Relaxed structures: WCrCN

Hydrostatic pressure was applied to WCrCN. The atoms and the lattice relaxed at each pressure.

WCrCN (I-4m2), spin-polarized, unstable to distortion according to a learned potential, relaxed in PBEsol (Quantum ESPRESSO):
{"group": "I-4m2", "cell": {"a": 4.21, "c": 8.465}, "sites": [["C", "4f", 0, 0.5, 0.0077], ["Cr", "2a", 0, 0, 0], ["Cr", "2c", 0, 0.5, 0.25], ["N", "4e", 0, 0, 0.2424], ["W", "2b", 0, 0, 0.5], ["W", "2d", 0, 0.5, 0.75]]}

WCrCN (I-4m2), at 2 GPa, spin-polarized, relaxed in PBEsol (Quantum ESPRESSO):
{"group": "I-4m2", "cell": {"a": 4.202, "c": 8.446}, "sites": [["C", "4f", 0, 0.5, 0.0078], ["Cr", "2a", 0, 0, 0], ["Cr", "2c", 0, 0.5, 0.25], ["N", "4e", 0, 0, 0.2423], ["W", "2b", 0, 0, 0.5], ["W", "2d", 0, 0.5, 0.75]]}

WCrCN (I-4m2), at 4 GPa, spin-polarized, relaxed in PBEsol (Quantum ESPRESSO):
{"group": "I-4m2", "cell": {"a": 4.194, "c": 8.427}, "sites": [["C", "4f", 0, 0.5, 0.0078], ["Cr", "2a", 0, 0, 0], ["Cr", "2c", 0, 0.5, 0.25], ["N", "4e", 0, 0, 0.2423], ["W", "2b", 0, 0, 0.5], ["W", "2d", 0, 0.5, 0.75]]}

WCrCN (I-4m2), at 6 GPa, spin-polarized, relaxed in PBEsol (Quantum ESPRESSO):
{"group": "I-4m2", "cell": {"a": 4.187, "c": 8.409}, "sites": [["C", "4f", 0, 0.5, 0.0079], ["Cr", "2a", 0, 0, 0], ["Cr", "2c", 0, 0.5, 0.25], ["N", "4e", 0, 0, 0.2423], ["W", "2b", 0, 0, 0.5], ["W", "2d", 0, 0.5, 0.75]]}
